Relaxed structures: FeSi

Biaxial strain was applied to FeSi in the (001) plane. Positive strain is tensile. The atoms and the rest of the lattice relaxed, so that the only stress is the imposed one.

FeSi (P213), -0.8% biaxial strain in the (001) plane, relaxed in r2SCAN (VASP):
{"group": "P2_12_12_1", "cell": {"a": 4.369, "b": 4.369, "c": 4.428}, "sites": [["Fe", "4a", 0.1128, 0.612, 0.113], ["Si", "4a", 0.0919, 0.0916, 0.9093]]}

FeSi (P213), -0.8% biaxial strain in the (001) plane, relaxed in PBEsol (VASP):
{"group": "P2_12_12_1", "cell": {"a": 4.371, "b": 4.371, "c": 4.432}, "sites": [["Fe", "4a", 0.1124, 0.6118, 0.1128], ["Si", "4a", 0.0916, 0.0916, 0.9094]]}

FeSi (P213), +0.8% biaxial strain in the (001) plane, relaxed in r2SCAN (VASP):
{"group": "P2_12_12_1", "cell": {"a": 4.383, "b": 4.44, "c": 4.44}, "sites": [["Fe", "4a", 0.1131, 0.1133, 0.6142], ["Si", "4a", 0.0917, 0.5904, 0.4093]]}

FeSi (P213), +0.8% biaxial strain in the (001) plane, relaxed in PBEsol (VASP):
{"group": "P2_12_12_1", "cell": {"a": 4.382, "b": 4.441, "c": 4.441}, "sites": [["Fe", "4a", 0.1127, 0.1131, 0.6138], ["Si", "4a", 0.0915, 0.5905, 0.4095]]}

FeSi (P213), +1.6% biaxial strain in the (001) plane, relaxed in r2SCAN (VASP):
{"group": "P2_12_12_1", "cell": {"a": 4.361, "b": 4.475, "c": 4.475}, "sites": [["Fe", "4a", 0.1132, 0.1136, 0.6154], ["Si", "4a", 0.0922, 0.5897, 0.4097]]}

FeSi (P213), +1.6% biaxial strain in the (001) plane, relaxed in PBEsol (VASP):
{"group": "P2_12_12_1", "cell": {"a": 4.359, "b": 4.476, "c": 4.476}, "sites": [["Fe", "4a", 0.1128, 0.1136, 0.6149], ["Si", "4a", 0.092, 0.59, 0.41]]}

FeSi (P213), +1.6% biaxial strain in the (001) plane, relaxed in LDA (GPAW):
{"group": "P2_12_12_1", "cell": {"a": 4.328, "b": 4.447, "c": 4.447}, "sites": [["Fe", "4a", 0.113, 0.1138, 0.6152], ["Si", "4a", 0.0919, 0.5897, 0.4103]]}

FeSi (P213), +1.6% biaxial strain in the (001) plane, other dimensions held, relaxed in r2SCAN (VASP):
{"group": "P2_12_12_1", "cell": {"a": 4.405, "b": 4.475, "c": 4.475}, "sites": [["Fe", "4a", 0.1139, 0.1142, 0.6153], ["Si", "4a", 0.0915, 0.5897, 0.4097]]}

FeSi (P213), +1.6% biaxial strain in the (001) plane, other dimensions held, relaxed in PBEsol (VASP):
{"group": "P2_12_12_1", "cell": {"a": 4.406, "b": 4.476, "c": 4.476}, "sites": [["Fe", "4a", 0.1136, 0.1141, 0.615], ["Si", "4a", 0.0913, 0.5899, 0.4099]]}
